Crystal record: Hf2Rh3Pt3B2 (P4mm)

The starting structure is that of ScRh3B (Pm-3m), with Sc replaced by Hf and half of the Rh replaced by Pt in one ordered arrangement.

Structure relaxed by PBE in a DFT program. Relaxed separately: the machine-learned potential MACE-MPA-0.

Computing times, on virtual CPUs of a shared Intel Xeon (Granite Rapids) server
Method | k-points | One run
PBE | 8×8×4 | 2.7 min on 1 CPU
r2SCAN | 8×8×4 | 3.2 min on 1 CPU
MACE-MPA-0 | n/a | under 1 s on 1 CPU
One run is the wall time to compute the 10-atom cell from scratch, at fixed geometry with those k-points, plus any analysis of its bands, orbitals and charges, which differs between methods.

A machine-learned potential finds that this structure, once disturbed, distorts and gains at least 56 meV per atom. The density of states is a broadened average over interpolated bands, and can be 20% or more from the value at the Fermi level itself.

{"space_group": "P4mm (No. 99)", "abc_angstrom": [4.001, 4.001, 9.262], "angles": [90, 90, 90], "sites": [["B", "1b", 0.5, 0.5, 0.1915], ["B", "1b", 0.5, 0.5, 0.7184], ["Rh", "1b", 0.5, 0.5, 0.5068], ["Rh", "2c", 0, 0.5, 0.7597], ["Hf", "1a", 0, 0, 0.9963], ["Hf", "1a", 0, 0, 0.5187], ["Pt", "1b", 0.5, 0.5, 0.9686], ["Pt", "2c", 0, 0.5, 0.2901]]}

At 0 K, MACE-MPA-0 finds it unstable, with imaginary vibration at the zone centre (down to 36i cm⁻¹).

Property | PBE | MACE-MPA-0
Formation energy (eV/atom) | −0.679 | −0.671
Volume per atom (Å³) | 14.83 | 14.96
Density of states at E_F (states/eV per atom) | 0.34 | n/a

It has no band gap in PBE.